Relaxed structures: Cd5S2Se3

In Cd5S2Se3, one Cd atom in 15 (site 4 of 5) was replaced by Li, Mg or Al. All runs used one cell of 30 atoms, in which the atoms and the lattice relaxed.

Cd5S2Se3 (Cm), relaxed in r2SCAN:
{"group": "Cm", "cell": {"a": 7.384, "b": 4.263, "c": 17.594, "beta": 98.07}, "sites": [["Cd", "2a", 0.1, 0.5, 0.8001], ["Cd", "2a", 0.2032, 0, 0.6096], ["Cd", "2a", 0.301, 0.5, 0.403], ["Cd", "2a", 0.3989, 0, 0.1966], ["Cd", "2a", 0.4968, 0.5, 0.9903], ["S", "2a", 0.0513, 0.5, 0.6537], ["S", "2a", 0.448, 0.5, 0.8442], ["Se", "2a", 0.1524, 0, 0.4571], ["Se", "2a", 0.2503, 0.5, 0.2508], ["Se", "2a", 0.3482, 0, 0.0445]]}

Li substituting for Cd (site 4 of 5) in Cd5S2Se3 (Cm), 1 in 15, relaxed in r2SCAN:
30
Lattice="6.3723 -3.679 -0.0353 6.3708 3.6764 -0.0177 -2.1962 1.268 17.34" pbc="T T T"
Cd 4.252 -0.003 0.189
Cd 8.499 -0.004 0.17
Cd 6.374 3.674 0.189
S -0.01 0.006 2.72
S 4.238 0.005 2.703
S 8.487 0.003 2.685
Cd 2.118 -1.223 3.548
Cd 6.365 -1.224 3.53
Cd 4.241 2.454 3.55
S 6.349 -1.177 6.033
S 8.441 2.445 6.033
S 4.258 2.445 6.054
Li 6.356 1.233 6.643
Cd 4.228 -2.441 6.658
Cd 2.103 1.237 6.676
Se 6.322 1.253 9.26
Se 4.2 -2.424 9.382
Se 2.075 1.253 9.399
Cd 8.407 0.049 10.253
Cd 4.25 0.051 10.273
Cd 6.327 3.648 10.273
Se 4.184 0.037 12.941
Se 8.428 0.037 12.922
Se 6.306 3.712 12.941
Cd 2.064 -1.191 13.904
Cd 6.312 -1.193 13.886
Cd 4.185 2.487 13.901
Se 2.052 -1.184 16.543
Se 6.299 -1.186 16.525
Se 4.174 2.493 16.541

Li substituting for Cd (site 4 of 5) in Cd5S2Se3 (Cm), 1 in 15, relaxed in PBEsol:
30
Lattice="6.3169 -3.647 -0.0383 6.3149 3.6435 -0.0191 -2.1837 1.2609 17.1762" pbc="T T T"
Cd 4.214 -0.002 0.191
Cd 8.425 -0.005 0.171
Cd 6.318 3.641 0.191
S 4.199 0.007 2.683
S 8.408 0.005 2.664
S 6.302 3.649 2.683
Cd 2.099 -1.209 3.513
Cd 6.307 -1.215 3.494
Cd 4.199 2.435 3.517
S 6.291 -1.166 5.978
S 4.218 2.425 6.003
S 8.364 2.425 5.978
Cd 4.188 -2.417 6.59
Cd 2.081 1.228 6.609
Li 6.298 1.224 6.555
Se 6.264 1.243 9.148
Se 4.161 -2.401 9.286
Se 2.054 1.243 9.305
Cd 8.329 0.051 10.149
Cd 4.214 0.055 10.171
Cd 6.268 3.613 10.171
Se 4.144 0.039 12.813
Se 8.351 0.038 12.793
Se 6.247 3.681 12.813
Cd 2.043 -1.179 13.771
Cd 6.253 -1.181 13.752
Cd 4.146 2.466 13.771
Se 2.026 -1.169 16.388
Se 6.236 -1.172 16.369
Se 4.13 2.475 16.387

Mg substituting for Cd (site 4 of 5) in Cd5S2Se3 (Cm), 1 in 15, relaxed in r2SCAN:
30
Lattice="6.3786 -3.6827 -0.0017 6.3783 3.6822 -0.0008 -2.1296 1.2295 17.393" pbc="T T T"
Cd 0 0.003 0.179
Cd 4.25 -0.002 0.178
Cd 8.507 -0.002 0.173
S 0 0.007 2.723
S 4.246 -0.003 2.722
S 8.51 -0.004 2.718
Cd 6.379 -1.222 3.5
Cd 4.256 2.453 3.501
Cd 8.499 2.452 3.5
S 6.377 -1.164 6.051
S 4.305 2.424 6.052
S 8.449 2.424 6.051
Cd 4.251 -2.454 6.787
Cd 2.125 1.228 6.788
Mg 6.377 1.228 6.773
Se 4.25 -2.453 9.439
Se 2.124 1.228 9.44
Se 6.377 1.228 9.357
Cd 4.269 0.013 10.365
Cd 8.485 0.011 10.364
Cd 6.376 3.661 10.365
Se 4.253 0.005 13.014
Se 8.499 0.003 13.013
Se 6.374 3.679 13.014
Cd 2.126 -1.224 13.964
Cd 6.376 -1.229 13.963
Cd 4.247 2.458 13.971
Se 2.124 -1.225 16.614
Se 6.375 -1.227 16.613
Se 4.248 2.457 16.621

Mg substituting for Cd (site 4 of 5) in Cd5S2Se3 (Cm), 1 in 15, relaxed in PBEsol:
30
Lattice="6.3269 -3.6529 -0.0022 6.3266 3.6523 -0.0011 -2.1135 1.2202 17.2442" pbc="T T T"
Cd 0 0.001 0.179
Cd 4.217 -0.002 0.178
Cd 8.438 -0.002 0.174
S -0.001 0.005 2.7
S 4.213 -0.002 2.699
S 8.439 -0.002 2.695
Cd 6.327 -1.215 3.465
Cd 4.219 2.434 3.466
Cd 8.433 2.433 3.465
S 6.325 -1.172 5.994
S 4.255 2.414 5.995
S 8.395 2.413 5.994
Cd 4.216 -2.434 6.727
Cd 2.107 1.218 6.728
Mg 6.325 1.218 6.704
Se 6.324 1.219 9.285
Se 4.215 -2.433 9.358
Se 2.106 1.219 9.359
Cd 4.232 0.012 10.279
Cd 8.417 0.011 10.278
Cd 6.324 3.634 10.279
Se 4.217 0.005 12.904
Se 8.43 0.003 12.903
Se 6.322 3.651 12.904
Cd 2.108 -1.214 13.847
Cd 6.323 -1.218 13.846
Cd 4.212 2.438 13.852
Se 2.106 -1.215 16.473
Se 6.322 -1.217 16.472
Se 4.212 2.438 16.478

Al substituting for Cd (site 4 of 5) in Cd5S2Se3 (Cm), 1 in 15, spin-polarized, relaxed in r2SCAN:
30
Lattice="6.3907 -3.6897 0.0014 6.3925 3.6928 0.0007 -2.1273 1.2282 17.3203" pbc="T T T"
Cd -0.001 0.014 0.187
Cd 4.249 -0.005 0.188
Cd 8.532 -0.003 0.174
S -0.001 0.043 2.746
S 4.223 -0.019 2.747
S 8.559 -0.019 2.737
Cd 6.393 -1.176 3.472
Cd 4.304 2.438 3.474
Cd 8.478 2.435 3.472
S 6.396 -0.977 6.083
S 4.482 2.334 6.085
S 8.307 2.333 6.083
Cd 4.267 -2.461 6.742
Cd 2.135 1.226 6.741
Al 6.395 1.23 6.768
Se 6.396 1.23 9.205
Se 4.262 -2.458 9.388
Se 2.13 1.229 9.387
Cd 4.269 0.006 10.31
Cd 8.521 0.003 10.311
Cd 6.392 3.683 10.31
Se 4.281 0.018 12.945
Se 8.511 0.009 12.946
Se 6.388 3.667 12.945
Cd 2.149 -1.222 13.897
Cd 6.394 -1.249 13.898
Cd 4.248 2.47 13.932
Se 2.135 -1.228 16.545
Se 6.392 -1.234 16.545
Se 4.259 2.464 16.582

Al substituting for Cd (site 4 of 5) in Cd5S2Se3 (Cm), 1 in 15, spin-polarized, relaxed in PBEsol:
30
Lattice="6.335 -3.6575 0.0018 6.3361 3.6596 0.0009 -2.1079 1.2171 17.1874" pbc="T T T"
Cd 0 0.012 0.188
Cd 4.213 -0.005 0.189
Cd 8.457 -0.004 0.175
S -0.001 0.039 2.722
S 4.189 -0.018 2.723
S 8.481 -0.018 2.713
Cd 6.337 -1.17 3.44
Cd 4.263 2.418 3.442
Cd 8.407 2.414 3.44
S 6.34 -0.998 6.029
S 4.418 2.328 6.029
S 8.26 2.327 6.029
Cd 4.228 -2.44 6.696
Cd 2.115 1.217 6.695
Al 6.339 1.219 6.708
Se 6.34 1.218 9.146
Se 4.225 -2.437 9.318
Se 2.112 1.217 9.317
Cd 4.233 0.007 10.236
Cd 8.446 0.002 10.236
Cd 6.336 3.649 10.236
Se 4.244 0.016 12.848
Se 8.437 0.007 12.849
Se 6.333 3.634 12.849
Cd 2.131 -1.211 13.794
Cd 6.338 -1.239 13.795
Cd 4.21 2.448 13.827
Se 2.118 -1.219 16.418
Se 6.338 -1.225 16.419
Se 4.223 2.44 16.453
